Relaxed structures: Rb2CaHfSe4

Films of Rb2CaHfSe4 with (010) faces were cut to different thicknesses. Each has the bulk's composition, and bare surfaces. Indices refer to the conventional cell of the ordered crystal (C2/m). On the hexagonal axes of the simpler crystal in which Ca and Hf aren't told apart, (010) is of the type {11-20}. The in-plane lattice was held at the bulk's, and all atoms relaxed.

The (010) surface of Rb2CaHfSe4 (C2/m), 4.0 Å film, relaxed in PBEsol (GPAW):
16
Lattice="7.2174 0.0006 0 -2.7206 15.5387 0 0 0 15.0212" pbc="T T F"
Se 0.096 6.166 5.946
Se 4.401 9.374 5.946
Rb 4.932 3.621 6.271
Rb -0.436 11.919 6.271
Se 1.687 1.47 6.623
Se 2.81 14.069 6.623
Ca 2.248 7.77 6.892
Hf -1.36 7.769 7.225
Hf 0 0 7.796
Ca 3.609 0 8.13
Se 4.17 6.3 8.398
Se 0.326 9.24 8.398
Rb 0.925 4.149 8.75
Rb 3.572 11.39 8.75
Se 5.761 1.604 9.076
Se -1.264 13.935 9.076

The (010) surface of Rb2CaHfSe4 (C2/m), 6.1 Å film, relaxed in PBEsol (GPAW):
24
Lattice="7.2174 0.0006 0 -2.7206 15.5387 0 0 0 17.0424" pbc="T T F"
Rb 4.838 4.039 6.01
Rb -0.341 11.5 6.01
Se 1.983 1.23 6.1
Se 2.514 14.309 6.1
Se -0.146 6.356 6.577
Se 4.643 9.183 6.577
Ca 2.248 7.77 6.8
Hf 0 0 6.918
Ca 3.609 0 8.521
Se 6.017 1.66 8.521
Rb 1.208 3.961 8.521
Se 3.743 6.022 8.521
Hf -1.36 7.769 8.521
Se 0.753 9.518 8.521
Rb 3.288 11.579 8.521
Se -1.521 13.879 8.521
Hf 0 0 10.125
Ca 2.248 7.77 10.242
Se -0.146 6.356 10.466
Se 4.643 9.183 10.466
Se 1.983 1.23 10.942
Se 2.514 14.309 10.942
Rb 4.838 4.039 11.032
Rb -0.341 11.5 11.032

The (010) surface of Rb2CaHfSe4 (C2/m), 8.1 Å film, relaxed in PBEsol (GPAW):
32
Lattice="7.2174 0.0006 0 -2.7206 15.5387 0 0 0 19.0635" pbc="T T F"
Rb 4.948 3.576 6.174
Rb -0.451 11.963 6.174
Se 1.896 1.135 6.301
Se -0.126 6.25 6.271
Se 4.623 9.289 6.271
Se 2.601 14.404 6.301
Ca 2.248 7.77 6.633
Hf 0 0 7.448
Hf -1.36 7.769 7.899
Rb 1.277 3.859 8.229
Rb 3.22 11.68 8.229
Se 3.749 6.153 8.356
Se 0.748 9.387 8.356
Ca 3.609 0 8.551
Se 6.036 1.623 8.966
Se -1.539 13.916 8.966
Se -0.179 6.147 10.097
Se 4.676 9.392 10.097
Ca 2.248 7.77 10.513
Se 2.108 1.617 10.708
Se 2.388 13.922 10.708
Rb 4.58 3.911 10.835
Rb -0.083 11.629 10.835
Hf 0 0 11.165
Hf -1.36 7.769 11.615
Ca 3.609 0 12.43
Se 5.984 1.52 12.793
Se 3.961 6.635 12.763
Se 0.535 8.904 12.763
Se -1.487 14.019 12.793
Rb 0.91 4.194 12.89
Rb 3.587 11.345 12.89

The (010) surface of Rb2CaHfSe4 (C2/m), 10.1 Å film, relaxed in PBEsol (GPAW):
40
Lattice="7.2174 0.0006 0 -2.7206 15.5387 0 0 0 21.0847" pbc="T T F"
Rb 4.824 3.966 6.008
Rb -0.327 11.573 6.008
Se 1.927 1.207 6.069
Se 2.57 14.332 6.069
Se -0.145 6.288 6.548
Se 4.642 9.251 6.548
Ca 2.248 7.77 6.735
Hf 0 0 7.04
Ca 3.609 0 8.341
Hf -1.36 7.769 8.341
Rb 1.199 3.987 8.419
Se 3.707 6.123 8.42
Se 0.79 9.417 8.42
Rb 3.298 11.552 8.419
Se 6.081 1.59 8.663
Se -1.584 13.949 8.663
Hf 0 0 10.542
Se 2.216 1.458 10.542
Rb 4.726 3.964 10.542
Se -0.28 6.372 10.542
Ca 2.248 7.77 10.542
Se 4.776 9.167 10.542
Rb -0.229 11.575 10.542
Se 2.281 14.082 10.542
Se 6.081 1.59 12.421
Se -1.584 13.949 12.421
Ca 3.609 0 12.744
Rb 1.199 3.987 12.665
Se 3.707 6.123 12.664
Hf -1.36 7.769 12.744
Se 0.79 9.417 12.664
Rb 3.298 11.552 12.665
Hf 0 0 14.045
Ca 2.248 7.77 14.349
Se -0.145 6.288 14.537
Se 4.642 9.251 14.537
Se 1.927 1.207 15.015
Se 2.57 14.332 15.015
Rb 4.824 3.966 15.076
Rb -0.327 11.573 15.076
